Relaxed structures: MgPb3Se2Te2

In MgPb3Se2Te2, every Mg atom was replaced by Zn, Sn or Hg. Each began in the structure of MgPb3Se2Te2, and the atoms and the lattice relaxed within its symmetry.

MgPb3Se2Te2 (Cmmm), unstable to distortion according to a learned potential, relaxed in revTPSS (VASP):
{"group": "Cmmm", "cell": {"a": 8.735, "b": 12.507, "c": 4.348}, "sites": [["Mg", "2d", 0, 0, 0.5], ["Pb", "2c", 0, 0.5, 0.5], ["Pb", "4e", 0.25, 0.25, 0], ["Se", "4j", 0, 0.241, 0.5], ["Te", "4g", 0.2284, 0, 0]]}

ZnPb3Se2Te2 (Cmmm), unstable to distortion according to a learned potential, relaxed in PBEsol (VASP):
{"group": "Cmmm", "cell": {"a": 8.609, "b": 12.562, "c": 4.21}, "sites": [["Pb", "2c", 0, 0.5, 0.5], ["Pb", "4e", 0.25, 0.25, 0], ["Se", "4j", 0, 0.2532, 0.5], ["Te", "4g", 0.2147, 0, 0], ["Zn", "2d", 0, 0, 0.5]]}

SnPb3Se2Te2 (Cmmm), unstable to distortion according to a learned potential, relaxed in PBEsol (VASP):
{"group": "Cmmm", "cell": {"a": 8.827, "b": 12.517, "c": 4.409}, "sites": [["Pb", "2c", 0, 0.5, 0.5], ["Pb", "4e", 0.25, 0.25, 0], ["Se", "4j", 0, 0.2469, 0.5], ["Sn", "2d", 0, 0, 0.5], ["Te", "4g", 0.2446, 0, 0]]}

HgPb3Se2Te2 (Cmmm), unstable to distortion according to a learned potential, relaxed in PBEsol (VASP):
{"group": "Cmmm", "cell": {"a": 8.598, "b": 12.785, "c": 4.318}, "sites": [["Hg", "2d", 0, 0, 0.5], ["Pb", "2c", 0, 0.5, 0.5], ["Pb", "4e", 0.25, 0.25, 0], ["Se", "4j", 0, 0.2605, 0.5], ["Te", "4g", 0.2304, 0, 0]]}

HgPb3Se2Te2 (Cmmm), unstable to distortion according to a learned potential, relaxed in revTPSS (VASP):
{"group": "Cmmm", "cell": {"a": 8.675, "b": 12.88, "c": 4.339}, "sites": [["Hg", "2d", 0, 0, 0.5], ["Pb", "2c", 0, 0.5, 0.5], ["Pb", "4e", 0.25, 0.25, 0], ["Se", "4j", 0, 0.2609, 0.5], ["Te", "4g", 0.2294, 0, 0]]}
